V2HfCN2 (I4/mmm)

This crystal was derived from Ti2HfCN2 (I4/mmm; itself made from TiN by substitution) by replacing Ti by Zr, then replacing Zr by V.

The geometry is from PBEsol (VASP, 520 eV cutoff) under symmetry constraints. Values from the machine-learned potential PET-OMat-S follow a separate relaxation.

Computing times, on virtual CPUs of a shared server
Method | k-points | One run
PBEsol (VASP) | 12×12×12 | 2.4 min on 1 CPU
SCAN (VASP) | 12×12×12 | 3.1 min on 2 CPUs
PET-OMat-S | n/a | under 1 s on 1 CPU
One run is the wall time to compute the 6-atom cell from scratch, at fixed geometry with those k-points, plus any analysis of its bands, orbitals and charges, which differs between methods.

A machine-learned potential finds that this structure, once disturbed, distorts and gains at least 18 meV per atom. The density of states is a broadened average over interpolated bands, and can be 20% or more from the value at the Fermi level itself. The formation energy's elemental references include diamond-cubic C.

The crystal is tetragonal (I4/mmm). Its primitive cell in JSON:
{"lattice_angstrom": [[-3.0594, 0.0, 0.0], [0.0, 3.0594, 0.0], [1.5297, -1.5297, -6.2714]], "species": ["C", "N", "N", "V", "V", "Hf"], "fractional": [[0.0, 0.0, 0.0], [0.3267, 0.3267, 0.6535], [0.6733, 0.6733, 0.3465], [0.1667, 0.1667, 0.3334], [0.8333, 0.8333, 0.6666], [0.5, 0.5, 0.0]]}

Formation energy (eV/atom): PBEsol gives −1.028, PET-OMat-S gives −0.936
Volume per atom (Å³): PBEsol gives 9.78, PET-OMat-S gives 10.18
Bulk modulus (GPa): PBEsol gives 293
Density of states at E_F (states/eV per atom): PBEsol gives 0.71
Shear modulus (GPa): PBEsol gives 148
Debye temperature from elasticity (K): PBEsol gives 627
Highest phonon at Γ (cm⁻¹): PBEsol gives 712, PET-OMat-S gives 654

It has no band gap in PBEsol, and the states at the Fermi level are mainly V d.

At 0 K, PBEsol finds no imaginary vibration at the zone centre, though PET-OMat-S finds it unstable against strain.